Relaxed structures: SrHN

In SrHN, one N atom in 16 was replaced by O, S or Se. All runs used one cell of 48 atoms, in which the atoms and the lattice relaxed.

SrHN (Cmcm), relaxed in r2SCAN:
{"group": "Cmcm", "cell": {"a": 5.208, "b": 6.32, "c": 5.464}, "sites": [["H", "4c", 0, 0.3601, 0.75], ["N", "4c", 0, 0.1962, 0.75], ["Sr", "4c", 0, 0.1892, 0.25]]}

O substituting for N in SrHN (Cmcm), 1 in 16, relaxed in r2SCAN:
48
Lattice="5.2017 -6.4399 5.448 5.2017 6.4399 5.448 -5.2017 -6.4399 5.448" pbc="T T T"
Sr 0.018 -1.211 1.363
N -2.601 -4.458 4.086
N 2.601 -4.499 4.086
H -0.014 -2.275 4.086
Sr 2.601 -2.04 4.086
N -0.008 -1.235 4.086
H 2.601 1.058 4.086
O 2.601 2.04 4.086
Sr -2.601 -4.429 6.745
H 2.601 -0.973 6.69
Sr -0.018 -7.651 6.811
H 2.601 -7.401 6.78
N -0.031 -5.187 6.837
N 5.233 -5.187 6.837
Sr 2.601 -4.446 6.803
H -0.003 -4.148 6.81
H 5.205 -4.148 6.81
N 2.601 -2.007 6.811
Sr 0.018 -1.211 6.809
Sr 5.183 -1.211 6.809
N 5.171 1.253 6.783
H 5.199 2.292 6.81
H -2.601 -7.413 6.93
Sr 2.601 2.01 6.875
H 0.014 -8.715 9.534
Sr 2.601 -8.441 9.534
N 0.008 -7.675 9.534
H 2.601 -5.533 9.534
Sr 0.063 -5.247 9.534
Sr 5.139 -5.247 9.534
N 2.601 -4.493 9.534
H -0.009 -2.273 9.534
H 5.211 -2.273 9.534
Sr 2.601 -2.018 9.534
Sr 7.803 -1.896 9.534
N -0.012 -1.233 9.534
N 5.214 -1.233 9.534
H 2.601 0.942 9.534
H 7.803 0.9 9.534
Sr 5.208 1.212 9.534
N 5.233 -5.187 12.231
N 7.803 -2.001 12.234
N 2.601 -8.441 12.282
H 2.601 -7.401 12.288
Sr 2.601 -4.446 12.266
H 5.205 -4.148 12.258
N 2.601 -2.007 12.257
Sr 5.195 -5.228 14.982

O substituting for N in SrHN (Cmcm), 1 in 16, relaxed in PBEsol:
48
Lattice="5.1517 -6.3871 5.4058 5.1517 6.3871 5.4058 -5.1517 -6.3871 5.4058" pbc="T T T"
Sr 0.016 -1.197 1.352
N 2.576 -4.453 4.054
N -2.576 -4.419 4.054
H -0.013 -2.268 4.054
Sr 2.576 -2.022 4.054
N -0.007 -1.218 4.054
H 2.576 1.018 4.054
O 2.576 2.011 4.054
H 2.576 -0.944 6.638
H 2.576 -7.33 6.722
Sr -2.576 -4.396 6.691
Sr 2.576 -4.404 6.749
N 5.123 1.24 6.732
Sr -0.016 -7.585 6.758
N -0.029 -5.148 6.783
N 5.18 -5.148 6.783
H -0.004 -4.099 6.756
H 5.155 -4.099 6.756
N 2.576 -1.988 6.757
Sr 0.016 -1.197 6.757
Sr 5.136 -1.197 6.757
Sr 2.576 1.991 6.823
H 5.148 2.288 6.758
H -2.576 -7.331 6.877
H 0.013 -8.655 9.46
Sr 2.576 -8.376 9.46
N 0.007 -7.605 9.46
H 2.576 -5.498 9.46
Sr 0.062 -5.203 9.46
Sr 5.09 -5.203 9.46
N 2.576 -4.449 9.46
H -0.005 -2.27 9.46
H 5.157 -2.27 9.46
Sr 2.576 -2.001 9.46
Sr 7.728 -1.897 9.46
N -0.015 -1.22 9.46
N 5.167 -1.22 9.46
H 2.576 0.919 9.46
H 7.728 0.884 9.46
Sr 5.161 1.199 9.46
N 5.18 -5.148 12.138
N 7.728 -1.993 12.139
N 2.576 -8.38 12.187
H 2.576 -7.33 12.198
Sr 2.576 -4.404 12.171
H 5.155 -4.099 12.164
N 2.576 -1.988 12.163
Sr 5.143 -5.188 14.866

S substituting for N in SrHN (Cmcm), 1 in 16, spin-polarized, relaxed in r2SCAN:
48
Lattice="5.1896 -6.5493 5.4963 5.1896 6.5493 5.4963 -5.1896 -6.5493 5.4963" pbc="T T T"
Sr 0.027 -1.211 1.355
N 2.595 -4.57 4.122
N -2.595 -4.483 4.122
H -0.06 -2.395 4.122
Sr 2.595 -2.093 4.122
N -0.039 -1.36 4.122
H 2.595 0.376 4.122
S 2.595 2.253 4.122
H 5.187 2.266 6.622
Sr -2.595 -4.408 6.742
H 2.595 -1.049 6.745
Sr -0.027 -7.76 6.851
N -0.022 -5.291 6.876
N 5.211 -5.291 6.876
Sr 2.595 -4.511 6.853
N 2.595 -2.075 6.892
Sr 0.027 -1.211 6.89
Sr 5.163 -1.211 6.89
N 5.168 1.259 6.865
H -2.595 -7.599 6.996
Sr 2.595 2.141 6.999
H 2.595 -7.461 7.142
H -0.003 -4.283 7.118
H 5.192 -4.283 7.118
H 0.06 -8.944 9.618
Sr 2.595 -8.589 9.618
N 0.039 -7.909 9.618
H 2.595 -5.635 9.618
Sr 0.053 -5.492 9.618
Sr 5.136 -5.492 9.618
N 2.595 -4.597 9.618
H -0.076 -2.179 9.618
H 5.266 -2.179 9.618
Sr 2.595 -2.102 9.618
Sr 7.784 -1.531 9.618
N 0.042 -1.148 9.618
N 5.148 -1.148 9.618
H 7.784 0.946 9.618
H 2.595 1.03 9.618
Sr 5.176 1.288 9.618
H 2.595 -7.461 12.095
H 5.192 -4.283 12.118
N 2.595 -2.075 12.345
N 2.595 -8.461 12.377
N 5.211 -5.291 12.361
Sr 2.595 -4.511 12.384
N 7.784 -1.911 12.356
Sr 5.204 -5.262 15.115

Se substituting for N in SrHN (Cmcm), 1 in 16, relaxed in r2SCAN:
48
Lattice="5.3565 -6.5335 5.6032 5.3006 6.4062 5.5025 -5.2286 -6.4897 5.5355" pbc="T T T"
Sr -0.023 -1.215 1.418
Se 2.724 1.489 4.063
N -2.643 -4.528 4.166
H -0.029 -2.394 4.166
Sr 2.634 -1.878 4.224
N -0.066 -1.357 4.188
N 2.593 -4.437 4.267
Sr -2.866 -4.409 6.714
Sr 2.723 -4.405 6.934
H 0.038 -4.215 6.912
Sr 0.075 -7.885 6.982
N 0.046 -5.246 6.952
N 5.225 -5.223 6.969
N 2.648 -1.987 7.002
Sr 0.006 -1.255 6.97
Sr 5.294 -1.345 7.026
H 2.66 -0.948 7.006
N 5.353 1.129 7.04
H 5.314 2.168 7.02
H 2.69 -7.551 7.092
H -2.568 -7.428 7.089
Sr 2.643 1.908 7.063
H 5.242 -4.299 7.447
H -0.673 -5.403 7.67
H 2.735 -5.508 9.376
H 2.619 0.841 9.628
H 0.116 -8.893 9.707
N 0.151 -7.857 9.745
H -0.003 -2.277 9.691
N 0.004 -1.236 9.721
H 7.908 0.931 9.685
Sr 5.31 1.128 9.683
Sr 2.731 -8.581 9.757
Sr 5.152 -5.489 9.84
N 2.73 -4.534 9.753
H 5.357 -2.352 9.753
Sr 2.676 -2.051 9.751
Sr 7.984 -1.949 9.762
N 5.35 -1.311 9.773
Sr 0.359 -5.477 10
H 5.379 -4.305 12.346
H 2.701 -7.515 12.49
N 7.987 -2.182 12.487
N 2.719 -2.055 12.478
N 2.702 -8.553 12.551
N 5.321 -5.322 12.559
Sr 2.738 -4.488 12.6
Sr 5.296 -5.331 15.279

Se substituting for N in SrHN (Cmcm), 1 in 16, relaxed in PBEsol:
48
Lattice="5.3091 -6.4844 5.5805 5.2515 6.3253 5.4441 -5.172 -6.439 5.5054" pbc="T T T"
Sr -0.02 -1.206 1.406
Se 2.713 1.448 4.009
N -2.616 -4.494 4.129
H -0.018 -2.406 4.112
N 2.57 -4.408 4.245
Sr 2.614 -1.879 4.206
N -0.056 -1.361 4.157
Sr -2.833 -4.387 6.659
H 0.048 -4.161 6.815
N 0.035 -5.198 6.909
N 5.179 -5.193 6.932
Sr 2.697 -4.388 6.892
Sr 0.011 -1.266 6.917
Sr 0.074 -7.798 6.951
N 2.625 -1.996 6.958
Sr 5.246 -1.36 6.976
H 2.639 -0.948 6.984
N 5.306 1.09 6.989
Sr 2.621 1.873 6.99
H 5.27 2.139 6.998
H 2.673 -7.474 7.085
H -2.543 -7.355 7.122
H 5.192 -4.268 7.429
H -0.677 -5.302 7.665
H 2.726 -5.493 9.292
H 2.592 0.786 9.497
H 0.126 -8.85 9.631
H 0.001 -2.305 9.603
N 0.01 -1.256 9.645
H 7.83 0.873 9.556
Sr 5.258 1.082 9.61
Sr 2.714 -8.524 9.706
N 0.157 -7.806 9.692
N 2.721 -4.517 9.691
H 5.312 -2.381 9.686
Sr 2.66 -2.06 9.687
Sr 7.91 -1.965 9.698
N 5.305 -1.33 9.702
Sr 5.118 -5.468 9.785
Sr 0.373 -5.454 9.948
H 5.344 -4.283 12.266
H 2.682 -7.459 12.443
N 7.915 -2.193 12.396
N 2.702 -2.065 12.391
N 2.687 -8.507 12.478
N 5.286 -5.31 12.474
Sr 2.728 -4.475 12.512
Sr 5.254 -5.326 15.176
